Relaxed structures: Mn2CoGa

Biaxial strain was applied to Mn2CoGa in the (111) plane. Positive strain is tensile. The atoms and the rest of the lattice relaxed, so that the only stress is the imposed one.

Mn2CoGa (F-43m), spin-polarized, relaxed in MS-PBEl (VASP):
{"group": "F-43m", "cell": {"a": 5.889}, "sites": [["Co", "4b", 0, 0, 0.5], ["Ga", "4d", 0.25, 0.25, 0.75], ["Mn", "4a", 0, 0, 0], ["Mn", "4c", 0.25, 0.25, 0.25]]}

Mn2CoGa (F-43m), +0.8% biaxial strain in the (111) plane, spin-polarized, relaxed in r2SCAN (our DFT code):
{"group": "R3m", "cell": {"a": 4.201, "c": 10.162}, "sites": [["Co", "3a", 0, 0, 0.5], ["Ga", "3a", 0, 0, 0.2507], ["Mn", "3a", 0, 0, 0.0002], ["Mn", "3a", 0, 0, 0.7491]]}

Mn2CoGa (F-43m), +0.8% biaxial strain in the (111) plane, spin-polarized, relaxed in PBEsol (our DFT code) (doubtful):
{"group": "R3m", "cell": {"a": 4.037, "c": 9.777}, "sites": [["Co", "3a", 0, 0, 0.4999], ["Ga", "3a", 0, 0, 0.2501], ["Mn", "3a", 0, 0, 0.7504], ["Mn", "3a", 0, 0, 0.9996]]}

Mn2CoGa (F-43m), +0.8% biaxial strain in the (111) plane, spin-polarized, relaxed in MS-PBEl (VASP):
{"group": "R3m", "cell": {"a": 4.198, "c": 10.153}, "sites": [["Co", "3a", 0, 0, 0.5002], ["Ga", "3a", 0, 0, 0.2506], ["Mn", "3a", 0, 0, 0.0003], ["Mn", "3a", 0, 0, 0.749]]}

Mn2CoGa (F-43m), +1.6% biaxial strain in the (111) plane, spin-polarized, relaxed in r2SCAN (our DFT code):
{"group": "R3m", "cell": {"a": 4.234, "c": 10.122}, "sites": [["Co", "3a", 0, 0, 0.5], ["Ga", "3a", 0, 0, 0.7486], ["Mn", "3a", 0, 0, 0.2518], ["Mn", "3a", 0, 0, 0.9997]]}

Mn2CoGa (F-43m), +1.6% biaxial strain in the (111) plane, spin-polarized, relaxed in PBEsol (our DFT code) (doubtful):
{"group": "R3m", "cell": {"a": 4.069, "c": 9.748}, "sites": [["Co", "3a", 0, 0, 0.5001], ["Ga", "3a", 0, 0, 0.7498], ["Mn", "3a", 0, 0, 0.0008], ["Mn", "3a", 0, 0, 0.2493]]}

Mn2CoGa (F-43m), +1.6% biaxial strain in the (111) plane, spin-polarized, relaxed in MS-PBEl (VASP):
{"group": "R3m", "cell": {"a": 4.231, "c": 10.113}, "sites": [["Co", "3a", 0, 0, 0.5003], ["Ga", "3a", 0, 0, 0.2511], ["Mn", "3a", 0, 0, 0.0005], ["Mn", "3a", 0, 0, 0.7482]]}

Mn2CoGa (F-43m), +2.4% biaxial strain in the (111) plane, spin-polarized, relaxed in r2SCAN (our DFT code):
{"group": "R3m", "cell": {"a": 4.267, "c": 10.089}, "sites": [["Co", "3a", 0, 0, 0.5], ["Ga", "3a", 0, 0, 0.748], ["Mn", "3a", 0, 0, 0.2526], ["Mn", "3a", 0, 0, 0.9995]]}

Mn2CoGa (F-43m), +2.4% biaxial strain in the (111) plane, spin-polarized, relaxed in PBEsol (our DFT code) (doubtful):
{"group": "R3m", "cell": {"a": 4.101, "c": 9.722}, "sites": [["Co", "3a", 0, 0, 0.4998], ["Ga", "3a", 0, 0, 0.2503], ["Mn", "3a", 0, 0, 0.751], ["Mn", "3a", 0, 0, 0.9988]]}

Mn2CoGa (F-43m), +2.4% biaxial strain in the (111) plane, spin-polarized, relaxed in MS-PBEl (VASP):
{"group": "R3m", "cell": {"a": 4.264, "c": 10.078}, "sites": [["Co", "3a", 0, 0, 0.5003], ["Ga", "3a", 0, 0, 0.2516], ["Mn", "3a", 0, 0, 0.0006], ["Mn", "3a", 0, 0, 0.7475]]}

Mn2CoGa (F-43m), +2.4% biaxial strain in the (111) plane, spin-polarized, relaxed in HSE06 (our DFT code) (doubtful):
{"group": "R3m", "cell": {"a": 4.481, "c": 10.715}, "sites": [["Co", "3a", 0, 0, 0.5011], ["Ga", "3a", 0, 0, 0.7485], ["Mn", "3a", 0, 0, 0.2513], ["Mn", "3a", 0, 0, 0.9991]]}

Mn2CoGa (F-43m), +2.4% biaxial strain in the (111) plane, other dimensions held, spin-polarized, relaxed in r2SCAN (our DFT code):
{"group": "R3m", "cell": {"a": 4.267, "c": 10.208}, "sites": [["Co", "3a", 0, 0, 0.4999], ["Ga", "3a", 0, 0, 0.7486], ["Mn", "3a", 0, 0, 0.2518], ["Mn", "3a", 0, 0, 0.9996]]}

Mn2CoGa (F-43m), +2.4% biaxial strain in the (111) plane, other dimensions held, spin-polarized, relaxed in PBEsol (our DFT code) (doubtful):
{"group": "R3m", "cell": {"a": 4.101, "c": 9.81}, "sites": [["Co", "3a", 0, 0, 0.4998], ["Ga", "3a", 0, 0, 0.2503], ["Mn", "3a", 0, 0, 0.7507], ["Mn", "3a", 0, 0, 0.9991]]}

Mn2CoGa (F-43m), +2.4% biaxial strain in the (111) plane, other dimensions held, spin-polarized, relaxed in MS-PBEl (VASP):
{"group": "R3m", "cell": {"a": 4.264, "c": 10.2}, "sites": [["Co", "3a", 0, 0, 0.5002], ["Ga", "3a", 0, 0, 0.2512], ["Mn", "3a", 0, 0, 0.0003], ["Mn", "3a", 0, 0, 0.7483]]}
